Relaxed structures: ZrWN2

A uniaxial stress strained ZrWN2 along [0001]. Positive strain is tensile. Indices refer to the conventional cell of the ordered crystal (P-6m2). The atoms and the rest of the lattice relaxed, so that the only stress is the imposed one.

ZrWN2 (P-6m2), relaxed in PBE (GPAW):
{"group": "P-6m2", "cell": {"a": 2.97, "c": 5.783}, "sites": [["N", "2i", "2/3", "1/3", 0.2779], ["W", "1d", "1/3", "2/3", 0.5], ["Zr", "1a", 0, 0, 0]]}

ZrWN2 (P-6m2), +1% uniaxial strain along [0001], relaxed in PBE (GPAW):
{"group": "P-6m2", "cell": {"a": 2.964, "c": 5.841}, "sites": [["N", "2i", "2/3", "1/3", 0.2791], ["W", "1d", "1/3", "2/3", 0.5], ["Zr", "1a", 0, 0, 0]]}

ZrWN2 (P-6m2), +2% uniaxial strain along [0001], relaxed in PBE (GPAW):
{"group": "P-6m2", "cell": {"a": 2.958, "c": 5.899}, "sites": [["N", "2i", "2/3", "1/3", 0.2802], ["W", "1d", "1/3", "2/3", 0.5], ["Zr", "1a", 0, 0, 0]]}

ZrWN2 (P-6m2), +3% uniaxial strain along [0001], relaxed in PBE (GPAW):
{"group": "P-6m2", "cell": {"a": 2.952, "c": 5.956}, "sites": [["N", "2i", "2/3", "1/3", 0.2813], ["W", "1d", "1/3", "2/3", 0.5], ["Zr", "1a", 0, 0, 0]]}

ZrWN2 (P-6m2), +3% uniaxial strain along [0001], other dimensions held, relaxed in PBE (GPAW):
{"group": "P-6m2", "cell": {"a": 2.97, "c": 5.956}, "sites": [["N", "2i", "2/3", "1/3", 0.2816], ["W", "1d", "1/3", "2/3", 0.5], ["Zr", "1a", 0, 0, 0]]}
